Relaxed structures: Sb3InSe2Te4

A uniaxial stress strained a sheet of Sb3InSe2Te4 in its plane, at right angles to a shortest lattice vector. Positive strain is tensile. The atoms and the rest of the lattice relaxed, so that the only stress is the imposed one.

A sheet of Sb3InSe2Te4, -0.75% uniaxial strain in its plane, at right angles to a shortest lattice vector, relaxed in PBE (VASP):
10
Lattice="7.294 0 0 0 4.2261 0 0 0 20.0347" pbc="T T F"
Te 2.465 0 6.447
Te 6.147 2.113 6.487
Sb 3.735 2.113 8.079
In 0.028 0 8.17
Se 5.007 0 9.933
Se 1.126 2.113 9.901
Sb 6.129 2.113 11.678
Sb 2.438 0 11.799
Te 0.042 0 13.489
Te 3.638 2.113 13.492

A sheet of Sb3InSe2Te4, +0.75% uniaxial strain in its plane, at right angles to a shortest lattice vector, relaxed in PBE (VASP):
10
Lattice="7.4042 0 0 0 4.2126 0 0 0 20.0347" pbc="T T F"
Te 2.484 0 6.47
Te 6.211 2.106 6.506
Sb 3.786 2.106 8.089
In 0.018 0 8.18
Se 5.092 0 9.936
Se 1.119 2.106 9.894
Sb 6.24 2.106 11.663
Sb 2.485 0 11.797
Te 0.077 0 13.468
Te 3.708 2.106 13.471

A sheet of Sb3InSe2Te4, +1.5% uniaxial strain in its plane, at right angles to a shortest lattice vector, relaxed in PBE (VASP):
10
Lattice="7.4593 0 0 0 4.2065 0 0 0 20.0347" pbc="T T F"
Te 2.493 0 6.482
Te 6.244 2.103 6.514
Sb 3.813 2.103 8.094
In 0.012 0 8.186
Se 5.136 0 9.937
Se 1.114 2.103 9.891
Sb 6.296 2.103 11.654
Sb 2.508 0 11.797
Te 0.095 0 13.457
Te 3.741 2.103 13.462

A sheet of Sb3InSe2Te4, +1.5% uniaxial strain in its plane, at right angles to a shortest lattice vector, other dimensions held, relaxed in PBE (VASP):
10
Lattice="7.4593 0 0 0 4.2191 0 0 0 20.0347" pbc="T T F"
Te 2.497 0 6.489
Te 6.246 2.11 6.517
Sb 3.816 2.11 8.098
In 0.012 0 8.187
Se 5.139 0 9.937
Se 1.115 2.11 9.892
Sb 6.295 2.11 11.653
Sb 2.505 0 11.793
Te 0.092 0 13.453
Te 3.736 2.11 13.455
